Relaxed structures: AuSn

The crystal structure of AuSn was changed from P63/mmc to CsCl type or CuPt type. The composition was held, and the atoms and the lattice relaxed within each structure's symmetry.

AuSn (R-3m), unstable to distortion according to a learned potential, relaxed in PBEsol (VASP):
{"group": "R-3m", "cell": {"a": 3.754, "c": 10.949}, "sites": [["Au", "3b", 0, 0, 0.5], ["Sn", "3a", 0, 0, 0]]}
